PbSi4Ge5 (I-4m2)

This crystal was modelled from SnSi4Ge5 (I-4m2; itself made from SiGe by substitution) by replacing Sn by Pb.

How was it computed?
We optimised the atoms and lattice with plane-wave PBEsol in VASP, keeping the symmetry. We then ran r2SCAN+rVV10 (VASP) on the result. For comparison we relaxed it with the machine-learned potential SevenNet-0.

Computing times, on virtual CPUs of a shared server
Method | k-points | One run
PBEsol (VASP) | 8×8×8 | 2.5 min on 4 CPUs
r2SCAN+rVV10 (VASP) | 8×8×8 | 6.3 min on 6 CPUs
SevenNet-0 | n/a | under 1 s on 1 CPU
One run is the wall time to compute the 10-atom cell from scratch, at fixed geometry with those k-points, plus any analysis of its bands, orbitals and charges, which differs between methods.

The density of states is a broadened average over interpolated bands, and can be 20% or more from the value at the Fermi level itself. The orbitals' densities at the program's own Fermi level add up to more than the PBEsol density of states. Two such values in three are over 10% too low, and some by half. Spin-orbit coupling is left out of the properties listed below, though the crystal holds Pb.

Where are the atoms?
The crystal is tetragonal (I-4m2). Its primitive cell in POSCAR format:
PbSi4Ge5
1.0
0 2.8328 -2.8328
0 -2.8328 -2.8328
-14.2988 2.8328 0
Si Ge Pb
4 5 1
Direct
0.8928 0.1072 0.2145
0.1072 0.8928 0.7855
0.7025 0.2975 0.595
0.2975 0.7025 0.405
0.9394 0.5606 0.1211
0.5606 0.9394 0.8789
0.155 0.345 0.69
0.75 0.75 0.5
0.345 0.155 0.31
0.5 0.5 0

What is known of its stability?
At 0 K, SevenNet-0 finds almost no stiffness against one strain. In PBEsol it is unstable against its elements.

What does the calculation predict?
Band gap (eV): PBEsol gives 0.00, r2SCAN+rVV10 gives 0.14
Formation energy (eV/atom): PBEsol gives 0.115, SevenNet-0 gives 0.075
Volume per atom (Å³): PBEsol gives 22.95, SevenNet-0 gives 24.11
Density of states at E_F (states/eV per atom): PBEsol gives 0.07

It has no band gap in PBEsol.